Computed properties of MgTiS3 (R-3)

This crystal was derived from MgTiO3 (R-3) by replacing O by S.

How was it computed?
The geometry is from PBEsol (VASP, 520 eV cutoff) under symmetry constraints. Single-point runs followed with local-orbital PBEsol+U (SIESTA; U = 3.5 eV on Ti 3d).

Computing times, on virtual CPUs of a shared server
Method | k-points | One run
PBEsol (VASP) | 5×5×5 | not given
PBEsol+U (SIESTA) | 5×5×5 | 90 s on 4 CPUs
TPSS (VASP) | 5×5×5 | not given
One run is the wall time to compute the 10-atom cell from scratch, at fixed geometry with those k-points, plus any analysis of its bands, orbitals and charges, which differs between methods.

The formation energy's elemental references include the S8 molecule. The thermal expansion is from quasi-harmonic theory to first order, for the perfect crystal. Against 85 measured crystals, PBEsol's mean coefficient was typically 8% off in insulators and 12% in metals, mostly too low, and one time in ten a quarter off or more. The phonons were computed in supercells, with k-meshes of their own. The learned potential's expansion is only a rough guide: typically 10% off PBEsol's, and at times a third or more.

Where are the atoms?
The crystal is trigonal (R-3). Its primitive cell in POSCAR format:
MgTiS3
1.0
3.08 1.7783 5.6888
-3.08 1.7783 5.6888
0 -3.5565 5.6888
S Mg Ti
6 2 2
Direct
0.5737 0.2245 0.9444
0.9444 0.5737 0.2245
0.2245 0.9444 0.5737
0.4263 0.7755 0.0556
0.7755 0.0556 0.4263
0.0556 0.4263 0.7755
0.6501 0.6501 0.6501
0.3499 0.3499 0.3499
0.8401 0.8401 0.8401
0.1599 0.1599 0.1599

What is known of its stability?
At 0 K, PBEsol finds no imaginary vibration at the zone centre.

What does the calculation predict?
Property | Method and value
Band gap (eV) | PBEsol gives 0.76, PBEsol+U gives 1.15
Formation energy (eV/atom) | PBEsol gives −1.331
Volume per atom (Å³) | PBEsol gives 18.69
Mean linear thermal expansion coefficient at 300 K (10⁻⁶/K) | PBEsol gives 11.5

In PBEsol the gap is indirect; the valence edge is mainly S p; the conduction edge is mainly Ti d.